Computed properties of Hf2Zr7 (P-62m)

The starting structure is a calculated one from the Alexandria database (agm005532350).

The geometry is from r2SCAN (our DFT code, 500 eV cutoff) under symmetry constraints. Single-point runs followed with the hybrid HSE06 (our DFT code). Values from PBEsol (our DFT code) follow a separate relaxation.

Computing times, on virtual CPUs of a shared AMD EPYC server
Method | k-points | One run
r2SCAN (our DFT code) | 5×5×11 | 72 s on 1 CPU
r2SCAN (VASP) | 5×5×11 | not given
PBEsol (our DFT code) | 5×5×11 | 54 s on 1 CPU
r2SCAN+SOC (our DFT code) | 5×5×11 | 95 s on 2 CPUs
SCAN+rVV10 (VASP) | 5×5×11 | not given
HSE06 (our DFT code) | 5×5×10 | 68 s on 8 CPUs
HSE12s (our DFT code) | 5×5×10 | 2.8 min on 8 CPUs
One run is the wall time to compute the 9-atom cell from scratch, at fixed geometry with those k-points, plus any analysis of its bands, orbitals and charges, which differs between methods.

HSE06 tends to make a metal's bands too wide and its moments too large, so a GGA is often nearer to measurement. The density of states is a broadened average over interpolated bands, and can be 20% or more from the value at the Fermi level itself.

The crystal is hexagonal (P-62m). Its primitive cell in JSON:
{"lattice_angstrom": [[8.7367, 0.0, 0.0], [-4.3683, 7.5662, 0.0], [0.0, 0.0, 3.1464]], "species": ["Zr", "Zr", "Zr", "Zr", "Zr", "Zr", "Zr", "Hf", "Hf"], "fractional": [[0.0, 0.0, 0.5], [0.3205, 0.0, 0.0], [0.6795, 0.6795, 0.0], [0.0, 0.3205, 0.0], [0.6514, 0.0, 0.5], [0.3486, 0.3486, 0.5], [0.0, 0.6514, 0.5], [0.3333, 0.6667, 0.0], [0.6667, 0.3333, 0.0]]}

Property | r2SCAN | HSE06 | PBEsol
Formation energy (eV/atom) | 0.022 | n/a | 0.017
Volume per atom (Å³) | 23.11 | n/a | 22.17
Bulk modulus (GPa) | n/a | n/a | 102
Density of states at E_F (states/eV per atom) | 1.02 | 0.82 | 1.11
Shear modulus (GPa) | n/a | n/a | 40

It has no band gap in r2SCAN, and the states at the Fermi level are mainly Zr d. It has none in HSE06 or HSE12s either.

At 0 K, PBEsol finds no imaginary vibration at the zone centre. In r2SCAN it is unstable against its elements.